ZrPt2S5Se (Cm)

ZrPt2S5Se was derived from ZrSn2S5Se (Cm; itself made from SnS2 by substitution) by replacing Sn by Pt.

The geometry is from r2SCAN+rVV10 (our DFT code, 500 eV cutoff) under symmetry constraints. Single-point runs followed with the hybrid HSE06 (our DFT code). Values from rVV10 (our DFT code) follow a separate relaxation.

Computing times, on virtual CPUs of a shared AMD EPYC server
Method | k-points | One run
r2SCAN+rVV10 (our DFT code) | 9×9×4 | 2.7 min on 1 CPU
rVV10 (our DFT code) | 9×9×4 | 1.9 min on 1 CPU
r2SCAN (our DFT code) | 9×9×4 | 2 min on 1 CPU
SCAN+rVV10 (VASP) | 9×9×4 | not given
DSH (our DFT code) | 5×5×2 | 55 s on 2 CPUs
HSE06 (our DFT code) | 9×9×4 | 81 s on 8 CPUs
One run is the wall time to compute the 9-atom cell from scratch, at fixed geometry with those k-points, plus any analysis of its bands, orbitals and charges, which differs between methods. One run of DSH (our DFT code) leaves out the run for its permittivity.

Spin-orbit coupling is left out of the properties listed below, though the crystal holds Pt. The formation energy's elemental references include the S8 molecule.

The crystal is monoclinic (Cm). Its primitive cell in extended XYZ format, in Å:
9
Lattice="0 -3.5931 0 -6.812 1.7966 -0.036 2.5573 0 -7.9133" pbc="T T T"
S -2.326 0 -7.794
S -3.03 0 -3.004
S 0.092 0 -2.496
S -4.485 -1.797 -5.347
S -1.291 -1.797 -5.062
Se -1.824 -1.797 -0.178
Zr -4.078 -1.797 -7.82
Pt -1.481 -1.797 -2.678
Pt -2.85 0 -5.367

Zr has 4 S at 2.51 to 2.63 and 2 Se at 2.71 Å.

Property | r2SCAN+rVV10 | HSE06 | rVV10
Band gap (eV) | 0.53 | 1.13 | 0.20
Formation energy (eV/atom) | −0.865 | n/a | −0.766
Volume per atom (Å³) | 21.56 | n/a | 21.88
Bulk modulus (GPa) | n/a | n/a | 39
Harmonic-mean hole mass (m_e) | 0.36 | 0.38 | n/a
Shear modulus (GPa) | n/a | n/a | 17

In r2SCAN+rVV10 the gap is indirect; the valence edge is mainly Se p and S p; the conduction edge is mainly S p and Pt d. Local-orbital LDA in the program SIESTA disagrees on the volume per atom, giving 19.96 Å³.

At 0 K, r2SCAN+rVV10 finds no imaginary vibration at the zone centre.